Relaxed structures: Nb3CN2

One point defect at a time was put into Nb3CN2: C-on-N antisite; Nb vacancy (site 1 of 2). The perfect cell has 30 atoms. Its lattice was held, and the atoms relaxed.

A neutral C-on-N antisite in Nb3CN2 (Immm), 30-atom cell, relaxed in r2SCAN (VASP):
30
Lattice="4.6903 2.2046 -4.7797 4.6903 2.2046 4.7797 6.2538 -4.4092 0" pbc="T T T"
Nb 7.817 0 -3.261
N 4.69 2.205 -3.145
N 3.142 0.008 -1.623
N 6.237 -0.021 -1.644
N 9.397 0.021 -1.644
N 12.493 -0.008 -1.623
Nb 6.249 -2.278 -1.528
Nb 9.361 -2.151 -1.462
Nb 6.274 2.151 -1.462
Nb 9.385 2.278 -1.528
C 4.689 -2.195 0.004
C 7.829 -2.216 0.013
Nb 1.519 -0.015 -0.031
Nb 4.723 0.005 -0.001
Nb 7.817 0 -0.01
Nb 10.911 -0.005 -0.001
Nb 14.116 0.015 -0.031
C 4.69 2.205 -0.014
C 7.806 2.216 0.013
C 10.945 2.195 0.004
Nb 6.263 -2.183 1.448
Nb 9.371 2.183 1.448
Nb 9.442 -2.23 1.539
Nb 6.193 2.23 1.539
N 3.117 -0.01 1.61
N 6.274 0.006 1.638
N 9.36 -0.006 1.638
N 12.518 0.01 1.61
C 4.69 2.205 3.159
Nb 7.817 0 3.341

A neutral C-on-N antisite in Nb3CN2 (Immm), 30-atom cell, relaxed in PBEsol (VASP):
30
Lattice="4.6569 2.1959 -4.705 4.6569 2.1959 4.705 6.2092 -4.3917 0" pbc="T T T"
Nb 7.762 0 -3.172
N 4.657 2.196 -3.113
N 3.116 0.011 -1.587
N 6.191 -0.023 -1.591
N 9.332 0.023 -1.591
N 12.407 -0.011 -1.587
Nb 6.207 -2.253 -1.529
Nb 9.296 -2.148 -1.485
Nb 6.227 2.148 -1.485
Nb 9.316 2.253 -1.529
C 4.654 -2.191 0.003
C 7.766 -2.202 0.007
Nb 1.531 -0.009 -0.02
Nb 4.671 0.002 0
Nb 7.762 0 -0.012
Nb 10.852 -0.002 0
Nb 13.992 0.009 -0.02
C 4.657 2.196 -0.01
C 7.757 2.202 0.007
C 10.869 2.191 0.003
Nb 6.209 -2.181 1.469
Nb 9.356 -2.213 1.535
Nb 6.167 2.213 1.535
Nb 9.314 2.181 1.469
N 3.1 -0.004 1.577
N 6.229 0.006 1.589
N 9.294 -0.006 1.589
N 12.423 0.004 1.577
C 4.657 2.196 3.13
Nb 7.762 0 3.241

A neutral Nb vacancy (site 1 of 2) in Nb3CN2 (Immm), 30-atom cell, relaxed in r2SCAN (VASP):
29
Lattice="4.6903 2.2046 -4.7797 4.6903 2.2046 4.7797 6.2538 -4.4092 0" pbc="T T T"
Nb 7.805 -0.016 -3.292
N 10.928 -2.167 -3.17
Nb 6.164 -2.311 -1.595
N 3.14 0.002 -1.625
N 6.254 0 -1.615
N 9.368 -0.002 -1.625
N 12.475 -0.019 -1.572
Nb 6.343 2.311 -1.595
Nb 9.364 2.34 -1.501
Nb 9.381 -2.205 -1.4
Nb 14.071 0 -0.056
C 4.703 -2.178 0.005
C 7.816 -2.221 -0.003
C 10.945 -2.188 -0.003
Nb 7.891 -0.072 0.024
Nb 1.67 0.009 0.047
Nb 10.838 -0.009 0.047
Nb 4.616 0.072 0.024
C 7.804 2.178 0.005
C 10.944 2.205 -0.022
Nb 6.323 -2.178 1.448
Nb 6.185 2.178 1.448
Nb 9.393 2.22 1.487
N 6.254 0 1.614
N 12.524 -0.038 1.609
N 3.19 -0.06 1.656
N 9.318 0.06 1.656
N 10.977 -2.186 3.207
Nb 7.834 -0.136 3.279

A neutral Nb vacancy (site 1 of 2) in Nb3CN2 (Immm), 30-atom cell, relaxed in PBEsol (VASP):
29
Lattice="4.6569 2.1959 -4.705 4.6569 2.1959 4.705 6.2092 -4.3917 0" pbc="T T T"
Nb 7.752 -0.013 -3.217
N 10.849 -2.159 -3.126
Nb 6.142 -2.276 -1.577
N 3.115 -0.006 -1.589
N 6.209 0 -1.577
N 9.303 0.006 -1.589
N 12.407 -0.022 -1.557
Nb 6.277 2.276 -1.577
Nb 9.303 2.322 -1.51
Nb 9.314 -2.196 -1.416
Nb 13.971 0 -0.05
C 4.668 -2.178 0.004
C 7.777 -2.207 0.013
C 10.85 -2.185 0.013
Nb 7.811 -0.057 0.022
Nb 1.628 0.014 0.041
Nb 10.791 -0.014 0.041
Nb 4.607 0.057 0.022
C 7.75 2.178 0.004
C 10.866 2.196 -0.019
Nb 6.284 -2.171 1.471
Nb 6.135 2.171 1.471
Nb 9.323 2.209 1.488
N 3.158 -0.044 1.609
N 6.209 0 1.581
N 9.26 0.044 1.609
N 12.436 -0.037 1.578
N 10.877 -2.174 3.148
Nb 7.773 -0.126 3.195
